CaNi3ZnAl (P2/m)

The starting structure is a calculated one, made by putting other elements into a structure from the Materials Project or the Crystallography Open Database and relaxing it with the learned potential PET-OMat.

Method
Our DFT code relaxed the cell in r2SCAN, with our DFT code's soft PAW datasets, plane waves to 500 eV, Gaussian smearing of 0.1 eV. A copy was also relaxed with the hybrid HSE06 (our DFT code).

Computing times, on virtual CPUs of a shared AMD EPYC server
Method | k-points | One run
r2SCAN (our DFT code) | 9×10×9 | 1.7 min on 1 CPU
OFR2 (VASP) | 9×10×9 | not given
r2SCAN+SOC (our DFT code) | 9×10×9 | 2 min on 2 CPUs
HSE06 (our DFT code) | 7×8×7 | 59 s on 4 CPUs
HSE12s+SOC (our DFT code) | 7×8×7 | 2.6 min on 16 CPUs
One run is the wall time to compute the 6-atom cell from scratch, at fixed geometry with those k-points, plus any analysis of its bands, orbitals and charges, which differs between methods.

The properties listed below are for a state with no moment on Ni. The plasma energy is the unscreened one, from the bands' slopes on the Fermi surface, which was sampled on a fine grid of its own, and not on the k-mesh. It is not the plasmon's energy, which is shifted by transitions between bands. Among metals that have been measured, Drude fits to optical data mostly come within 10% of such values for simple and noble metals. They are up to about 40% lower for transition metals and their compounds, and lower still for strongly correlated ones. The mean over directions is a root mean square. The resistivity is only the part that phonons cause in a perfect, ordered crystal, by the Boltzmann equation with harmonic phonons and no thermal expansion. In tests, half of 74 compounds measured 1.1 to 2 times r2SCAN's value, or 1.2 to 2.1 times PBEsol's, in part from their defects. A quarter measured more, carbides often several times as much, and a few about a third less than was computed. The mean over directions is the inverse of the mean conductivity, and is near a polycrystal's value. HSE06 tends to make a metal's bands too wide and its moments too large, so a GGA is often nearer to measurement.

Structure
data_CaNi3ZnAl
_symmetry_space_group_name_H-M 'P2/m'
_symmetry_Int_Tables_number 10
_cell_length_a 4.957
_cell_length_b 3.952
_cell_length_c 5.111
_cell_angle_alpha 90
_cell_angle_beta 117.94
_cell_angle_gamma 90
loop_
_atom_site_label
_atom_site_fract_x
_atom_site_fract_y
_atom_site_fract_z
Al1 0 0.5 0.5
Ca1 0 0 0
Ni1 0.5 0.5 0.5
Ni2 0.3257 0 0.6497
Zn1 0.5 0.5 0

Stability
At 0 K, r2SCAN finds no imaginary vibration in a supercell of 72 atoms.

Properties
Method | Formation energy (eV/atom) | Volume per atom (Å³) | Resistivity from phonons at 300 K (mean over directions), in μΩ cm | Drude plasma energy (mean over directions), in eV
r2SCAN | −0.338 | 14.74 | 15.0 | 4.55
HSE06 | −0.324 | 14.96 | n/a | n/a

It has no band gap in r2SCAN. It has none in HSE06 or HSE12s+SOC either. Local-orbital BLYP in the program SIESTA disagrees on the formation energy, giving −0.472 eV/atom.